Relaxed structures: InAl7P4As4

In InAl7P4As4, one P atom in 16 (site 2 of 4) was replaced by Si, Ge or Te. All runs used one cell of 64 atoms, in which the atoms and the lattice relaxed.

Si substituting for P (site 2 of 4) in InAl7P4As4 (Pm), 1 in 16, relaxed in r2SCAN:
64
Lattice="6.8798 7.9413 -0.0014 6.8798 -7.9413 -0.0014 -6.8772 0 -13.1156" pbc="T T T"
Al 1.179 -5.967 -13.108
Al -2.308 -3.963 -13.069
Al 1.169 -1.988 -13.107
Al -2.31 0 -13.094
Al 4.561 0 -13.072
Al 1.169 1.988 -13.107
Al -2.308 3.963 -13.069
Al 1.179 5.967 -13.108
P 4.596 -3.954 -10.669
Si -2.284 0 -10.681
P 4.581 0 -10.668
P 4.596 3.954 -10.669
As 1.129 -5.958 -10.648
As 1.155 -2 -10.646
As 1.155 2 -10.646
As 1.129 5.958 -10.648
Al -1.191 -2.005 -9.855
Al 5.675 -1.979 -9.873
Al -1.191 2.005 -9.855
Al 5.675 1.979 -9.873
Al 2.353 -3.984 -9.845
Al -4.547 0 -9.809
Al 2.333 0 -9.84
Al 2.353 3.984 -9.845
As 2.312 -3.975 -7.373
As -1.153 -2.001 -7.39
As 5.716 -1.985 -7.406
As 2.306 0 -7.367
As -1.153 2.001 -7.39
As 5.716 1.985 -7.406
As 2.312 3.975 -7.373
As 9.172 0 -7.346
Al 4.6 -3.971 -6.5
Al 1.135 -1.992 -6.542
Al 8.008 -1.989 -6.538
Al -2.276 0 -6.517
Al 4.6 0 -6.506
Al 1.135 1.992 -6.542
Al 8.008 1.989 -6.538
Al 4.6 3.971 -6.5
P 1.047 -1.991 -4.177
P 7.932 -1.992 -4.175
P 1.047 1.991 -4.177
P 7.932 1.992 -4.175
P 4.682 -3.973 -4.128
P 4.689 0 -4.131
P 11.567 0 -4.135
P 4.682 3.973 -4.128
Al 5.733 -5.957 -3.323
Al 5.738 -1.993 -3.331
In 2.294 0 -3.268
In 9.181 0 -3.257
Al 5.738 1.993 -3.331
Al 5.733 5.957 -3.323
In 2.302 -3.967 -3.241
In 2.302 3.967 -3.241
As 5.735 -1.993 -0.867
As 5.735 1.993 -0.867
As 5.727 -5.956 -0.838
As 5.727 5.956 -0.838
P 9.181 -3.974 -0.694
P 2.295 0 -0.733
P 9.176 0 -0.703
P 9.181 3.974 -0.694

Si substituting for P (site 2 of 4) in InAl7P4As4 (Pm), 1 in 16, relaxed in PBEsol:
64
Lattice="6.8659 7.93 -0.0013 6.8659 -7.93 -0.0013 -6.8636 0 -13.0903" pbc="T T T"
Al 1.178 -5.96 -13.087
Al 1.167 -1.984 -13.085
Al -2.308 0 -13.07
Al 1.167 1.984 -13.085
Al 1.178 5.96 -13.087
Al -2.305 -3.957 -13.044
Al 4.55 0 -13.047
Al -2.305 3.957 -13.044
Si -2.278 0 -10.661
As 1.125 -5.952 -10.628
P 4.589 -3.948 -10.649
As 1.152 -1.999 -10.626
P 4.571 0 -10.649
As 1.152 1.999 -10.626
P 4.589 3.948 -10.649
As 1.125 5.952 -10.628
Al 5.659 -1.976 -9.857
Al 5.659 1.976 -9.857
Al 2.351 -3.98 -9.831
Al -1.192 -2.002 -9.84
Al -4.535 0 -9.794
Al 2.328 0 -9.824
Al -1.192 2.002 -9.84
Al 2.351 3.98 -9.831
As 2.308 -3.97 -7.362
As -1.151 -1.999 -7.377
As 5.703 -1.983 -7.393
As 2.302 0 -7.353
As -1.151 1.999 -7.377
As 5.703 1.983 -7.393
As 2.308 3.97 -7.362
As 9.153 0 -7.333
Al 4.591 -3.965 -6.481
Al 1.134 -1.99 -6.527
Al 7.993 -1.987 -6.522
Al -2.271 0 -6.502
Al 4.592 0 -6.488
Al 1.134 1.99 -6.527
Al 7.993 1.987 -6.522
Al 4.591 3.965 -6.481
P 1.049 -1.989 -4.164
P 7.921 -1.99 -4.16
P 1.049 1.989 -4.164
P 7.921 1.99 -4.16
P 4.669 -3.968 -4.114
P 4.677 0 -4.117
P 11.541 0 -4.124
P 4.669 3.968 -4.114
Al 5.72 -5.95 -3.316
Al 5.725 -1.99 -3.325
In 2.288 0 -3.263
Al 5.725 1.99 -3.325
Al 5.72 5.95 -3.316
In 2.297 -3.961 -3.23
In 9.163 0 -3.249
In 2.297 3.961 -3.23
As 5.722 -1.989 -0.866
As 5.722 1.989 -0.866
As 5.715 -5.947 -0.836
As 5.715 5.947 -0.836
P 9.162 -3.969 -0.693
P 2.291 0 -0.737
P 9.157 0 -0.705
P 9.162 3.969 -0.693

Ge substituting for P (site 2 of 4) in InAl7P4As4 (Pm), 1 in 16, relaxed in r2SCAN:
64
Lattice="6.8815 7.9474 -0.0017 6.8815 -7.9474 -0.0017 -6.8783 0 -13.1131" pbc="T T T"
Al 1.18 -5.971 -13.106
Al -2.308 -3.968 -13.067
Al 1.171 -1.989 -13.104
Al -2.308 0 -13.111
Al 4.563 0 -13.07
Al 1.171 1.989 -13.104
Al -2.308 3.968 -13.067
Al 1.18 5.971 -13.106
P 4.597 -3.952 -10.666
Ge -2.283 0 -10.68
P 4.581 0 -10.665
P 4.597 3.952 -10.666
As 1.128 -5.961 -10.645
As 1.158 -2.002 -10.644
As 1.158 2.002 -10.644
As 1.128 5.961 -10.645
Al 5.675 -1.979 -9.87
Al 5.675 1.979 -9.87
Al 2.353 -3.987 -9.842
Al -1.185 -2.02 -9.85
Al -4.563 0 -9.802
Al 2.332 0 -9.837
Al -1.185 2.02 -9.85
Al 2.353 3.987 -9.842
As 2.312 -3.979 -7.37
As -1.153 -2.003 -7.385
As 5.717 -1.986 -7.404
As 2.306 0 -7.364
As -1.153 2.003 -7.385
As 5.717 1.986 -7.404
As 2.312 3.979 -7.37
As 9.172 0 -7.341
Al 4.602 -3.973 -6.5
Al 1.137 -1.994 -6.542
Al 8.01 -1.991 -6.538
Al -2.276 0 -6.519
Al 4.602 0 -6.506
Al 1.137 1.994 -6.542
Al 8.01 1.991 -6.538
Al 4.602 3.973 -6.5
P 1.048 -1.993 -4.176
P 7.935 -1.993 -4.173
P 1.048 1.993 -4.176
P 7.935 1.993 -4.173
P 4.684 -3.976 -4.127
P 4.691 0 -4.13
P 11.571 0 -4.136
P 4.684 3.976 -4.127
Al 5.735 -5.962 -3.324
Al 5.74 -1.995 -3.334
In 2.294 0 -3.271
In 9.183 0 -3.258
Al 5.74 1.995 -3.334
Al 5.735 5.962 -3.324
In 2.303 -3.97 -3.241
In 2.303 3.97 -3.241
As 5.738 -1.998 -0.869
As 5.738 1.998 -0.869
As 5.729 -5.961 -0.839
As 5.729 5.961 -0.839
P 9.184 -3.978 -0.693
P 2.294 0 -0.733
P 9.178 0 -0.702
P 9.184 3.978 -0.693

Ge substituting for P (site 2 of 4) in InAl7P4As4 (Pm), 1 in 16, relaxed in PBEsol:
64
Lattice="6.8679 7.9428 -0.0007 6.8679 -7.9428 -0.0007 -6.8666 0 -13.0753" pbc="T T T"
Al 1.176 -5.968 -13.071
Al 1.168 -1.988 -13.068
Al 1.168 1.988 -13.068
Al 1.176 5.968 -13.071
Al -2.307 -3.966 -13.029
Al 4.551 0 -13.03
Al -2.307 3.966 -13.029
As 1.118 -5.959 -10.613
P 4.588 -3.948 -10.635
As 1.156 -2.005 -10.61
Ge -2.277 0 -10.64
P 4.568 0 -10.633
As 1.156 2.005 -10.61
P 4.588 3.948 -10.635
As 1.118 5.959 -10.613
Al 2.349 -3.989 -9.819
Al -1.187 -2.023 -9.83
Al 5.653 -1.976 -9.844
Al -4.561 0 -9.785
Al 2.324 0 -9.812
Al -1.187 2.023 -9.83
Al 5.653 1.976 -9.844
Al 2.349 3.989 -9.819
As -1.151 -2.003 -7.364
As 5.704 -1.985 -7.38
As -1.151 2.003 -7.364
As 5.704 1.985 -7.38
As 2.309 -3.977 -7.35
As 2.303 0 -7.341
As 9.153 0 -7.322
As 2.309 3.977 -7.35
Al 4.595 -3.971 -6.475
Al 1.138 -1.994 -6.522
Al 7.997 -1.99 -6.517
Al -2.27 0 -6.502
Al 4.594 0 -6.481
Al 1.138 1.994 -6.522
Al 7.997 1.99 -6.517
Al 4.595 3.971 -6.475
P 1.051 -1.993 -4.158
P 7.926 -1.992 -4.153
P 1.051 1.993 -4.158
P 7.926 1.992 -4.153
P 4.672 -3.974 -4.106
P 4.679 0 -4.108
P 11.545 0 -4.121
P 4.672 3.974 -4.106
Al 5.721 -5.96 -3.315
Al 5.728 -1.994 -3.324
In 2.287 0 -3.262
Al 5.728 1.994 -3.324
Al 5.721 5.96 -3.315
In 2.297 -3.968 -3.229
In 9.166 0 -3.246
In 2.297 3.968 -3.229
As 5.725 -1.995 -0.862
As 5.725 1.995 -0.862
As 5.716 -5.958 -0.835
As 5.716 5.958 -0.835
P 9.164 -3.975 -0.691
P 2.289 0 -0.733
P 9.159 0 -0.702
P 9.164 3.975 -0.691
Al 4.558 0 0

Te substituting for P (site 2 of 4) in InAl7P4As4 (Pm), 1 in 16, relaxed in r2SCAN:
64
Lattice="6.9373 7.9522 0.0008 6.9373 -7.9522 0.0008 -6.9388 0 -13.0834" pbc="T T T"
Al -2.356 -3.987 -13.051
Al -2.356 3.987 -13.051
Al 4.581 0 -13.038
As 1.107 -5.931 -10.623
P 4.61 -3.943 -10.647
As 1.212 -2.002 -10.619
Te -2.328 0 -10.645
P 4.605 0 -10.638
As 1.212 2.002 -10.619
P 4.61 3.943 -10.647
As 1.107 5.931 -10.623
Al 2.383 -3.994 -9.796
Al -1.063 -2.213 -9.769
Al 5.7 -1.972 -9.845
Al 2.375 0 -9.784
Al 5.7 1.972 -9.845
Al -1.063 2.213 -9.769
Al 2.383 3.994 -9.796
Al -4.844 0 -9.72
As 5.763 -1.985 -7.378
As 5.763 1.985 -7.378
As 2.34 -3.984 -7.331
As -1.155 -2.008 -7.345
As 2.336 0 -7.319
As 9.249 0 -7.291
As -1.155 2.008 -7.345
As 2.34 3.984 -7.331
Al 4.641 -3.962 -6.476
Al 1.151 -1.996 -6.518
Al 8.057 -2.002 -6.515
Al -2.289 0 -6.512
Al 4.648 0 -6.481
Al 1.151 1.996 -6.518
Al 8.057 2.002 -6.515
Al 4.641 3.962 -6.476
P 1.035 -2 -4.162
P 7.982 -1.994 -4.158
P 1.035 2 -4.162
P 7.982 1.994 -4.158
P 4.722 -3.979 -4.106
P 4.73 0 -4.1
P 11.665 0 -4.129
P 4.722 3.979 -4.106
Al 5.778 -5.967 -3.32
In 2.319 -3.973 -3.254
Al 5.79 -2.001 -3.334
In 2.3 0 -3.301
In 9.256 0 -3.269
Al 5.79 2.001 -3.334
In 2.319 3.973 -3.254
Al 5.778 5.967 -3.32
As 5.804 -2.023 -0.851
As 5.804 2.023 -0.851
As 5.774 -5.97 -0.831
As 5.774 5.97 -0.831
P 9.258 -3.981 -0.69
P 2.285 0 -0.734
P 9.261 0 -0.7
P 9.258 3.981 -0.69
Al 4.584 0 -0.243
Al 8.116 -5.961 -0.007
Al 8.144 -1.987 -0.002
Al 8.144 1.987 -0.002
Al 8.116 5.961 -0.007

Te substituting for P (site 2 of 4) in InAl7P4As4 (Pm), 1 in 16, relaxed in PBEsol:
64
Lattice="6.9216 7.9505 0.0002 6.9216 -7.9505 0.0002 -6.9221 0 -13.0458" pbc="T T T"
Al -2.347 -3.989 -13.017
Al 4.575 0 -13.004
Al -2.347 3.989 -13.017
As 1.101 -5.925 -10.597
P 4.598 -3.939 -10.621
As 1.212 -1.999 -10.592
Te -2.319 0 -10.613
P 4.595 0 -10.609
As 1.212 1.999 -10.592
P 4.598 3.939 -10.621
As 1.101 5.925 -10.597
Al 2.377 -3.993 -9.768
Al 5.683 -1.971 -9.82
Al 2.371 0 -9.754
Al 5.683 1.971 -9.82
Al 2.377 3.993 -9.768
Al -1.062 -2.217 -9.743
Al -4.836 0 -9.695
Al -1.062 2.217 -9.743
As 5.749 -1.984 -7.356
As 5.749 1.984 -7.356
As 2.335 -3.983 -7.308
As -1.154 -2.008 -7.32
As 2.332 0 -7.292
As 9.227 0 -7.267
As -1.154 2.008 -7.32
As 2.335 3.983 -7.308
Al 4.632 -3.96 -6.453
Al 1.15 -1.996 -6.498
Al 8.039 -2.002 -6.495
Al -2.283 0 -6.494
Al 4.64 0 -6.454
Al 1.15 1.996 -6.498
Al 8.039 2.002 -6.495
Al 4.632 3.96 -6.453
P 4.709 -3.978 -4.088
P 1.038 -2 -4.144
P 7.97 -1.994 -4.14
P 4.717 0 -4.076
P 11.637 0 -4.116
P 1.038 2 -4.144
P 7.97 1.994 -4.14
P 4.709 3.978 -4.088
Al 5.763 -5.967 -3.316
Al 5.776 -2.001 -3.326
In 2.294 0 -3.29
In 9.237 0 -3.263
Al 5.776 2.001 -3.326
Al 5.763 5.967 -3.316
In 2.314 -3.973 -3.245
In 2.314 3.973 -3.245
As 5.761 -5.97 -0.832
As 5.793 -2.028 -0.848
As 5.793 2.028 -0.848
As 5.761 5.97 -0.832
P 9.237 -3.979 -0.693
P 2.279 0 -0.734
P 9.242 0 -0.706
P 9.237 3.979 -0.693
Al 4.579 0 -0.25
Al 8.099 -5.959 -0.013
Al 8.128 -1.986 -0.008
Al 8.128 1.986 -0.008
Al 8.099 5.959 -0.013
